Relaxed structures: Ti3CrN4

In Ti3CrN4, every Cr atom was replaced by Zr, Nb or Hf. Each began in the structure of Ti3CrN4, and the atoms and the lattice relaxed within its symmetry.

Ti3CrN4 (Pm-3m), spin-polarized, relaxed in vdW-DF-C09 (SIESTA):
{"group": "Pm-3m", "cell": {"a": 4.189}, "sites": [["Cr", "1a", 0, 0, 0], ["N", "1b", 0.5, 0.5, 0.5], ["N", "3d", 0, 0, 0.5], ["Ti", "3c", 0, 0.5, 0.5]]}

ZrTi3N4 (Pm-3m), relaxed in vdW-DF-C09 (SIESTA):
{"group": "Pm-3m", "cell": {"a": 4.327}, "sites": [["N", "1b", 0.5, 0.5, 0.5], ["N", "3d", 0, 0, 0.5], ["Ti", "3c", 0, 0.5, 0.5], ["Zr", "1a", 0, 0, 0]]}

Ti3NbN4 (Pm-3m), relaxed in r2SCAN (VASP):
{"group": "Pm-3m", "cell": {"a": 4.303}, "sites": [["N", "1b", 0.5, 0.5, 0.5], ["N", "3d", 0, 0, 0.5], ["Nb", "1a", 0, 0, 0], ["Ti", "3c", 0, 0.5, 0.5]]}

Ti3NbN4 (Pm-3m), relaxed in vdW-DF-C09 (SIESTA):
{"group": "Pm-3m", "cell": {"a": 4.27}, "sites": [["N", "1b", 0.5, 0.5, 0.5], ["N", "3d", 0, 0, 0.5], ["Nb", "1a", 0, 0, 0], ["Ti", "3c", 0, 0.5, 0.5]]}

HfTi3N4 (Pm-3m), relaxed in vdW-DF-C09 (SIESTA):
{"group": "Pm-3m", "cell": {"a": 4.309}, "sites": [["Hf", "1a", 0, 0, 0], ["N", "1b", 0.5, 0.5, 0.5], ["N", "3d", 0, 0, 0.5], ["Ti", "3c", 0, 0.5, 0.5]]}

HfTi3N4 (Pm-3m), held on the lattice of Ti3CrN4, relaxed in PBEsol (Quantum ESPRESSO):
{"group": "Pm-3m", "cell": {"a": 4.175}, "sites": [["Hf", "1a", 0, 0, 0], ["N", "1b", 0.5, 0.5, 0.5], ["N", "3d", 0, 0, 0.5], ["Ti", "3c", 0, 0.5, 0.5]]}

HfTi3N4 (Pm-3m), held on the lattice of Ti3CrN4, relaxed in r2SCAN (VASP):
{"group": "Pm-3m", "cell": {"a": 4.222}, "sites": [["Hf", "1a", 0, 0, 0], ["N", "1b", 0.5, 0.5, 0.5], ["N", "3d", 0, 0, 0.5], ["Ti", "3c", 0, 0.5, 0.5]]}

HfTi3N4 (Pm-3m), held on the lattice of Ti3CrN4, relaxed in vdW-DF-C09 (SIESTA):
{"group": "Pm-3m", "cell": {"a": 4.189}, "sites": [["Hf", "1a", 0, 0, 0], ["N", "1b", 0.5, 0.5, 0.5], ["N", "3d", 0, 0, 0.5], ["Ti", "3c", 0, 0.5, 0.5]]}
